Relaxed structures: MgAgZn2

Hydrostatic pressure was applied to MgAgZn2. The atoms and the lattice relaxed at each pressure.

MgAgZn2 (Fm-3m), at 4 GPa, relaxed in PBEsol (VASP):
{"group": "Fm-3m", "cell": {"a": 6.227}, "sites": [["Ag", "4b", 0, 0, 0.5], ["Mg", "4a", 0, 0, 0], ["Zn", "8c", 0.25, 0.25, 0.25]]}

MgAgZn2 (Fm-3m), at 8 GPa, relaxed in PBEsol (VASP):
{"group": "Fm-3m", "cell": {"a": 6.152}, "sites": [["Ag", "4b", 0, 0, 0.5], ["Mg", "4a", 0, 0, 0], ["Zn", "8c", 0.25, 0.25, 0.25]]}

MgAgZn2 (Fm-3m), at 12 GPa, relaxed in PBEsol (VASP):
{"group": "Fm-3m", "cell": {"a": 6.088}, "sites": [["Ag", "4b", 0, 0, 0.5], ["Mg", "4a", 0, 0, 0], ["Zn", "8c", 0.25, 0.25, 0.25]]}
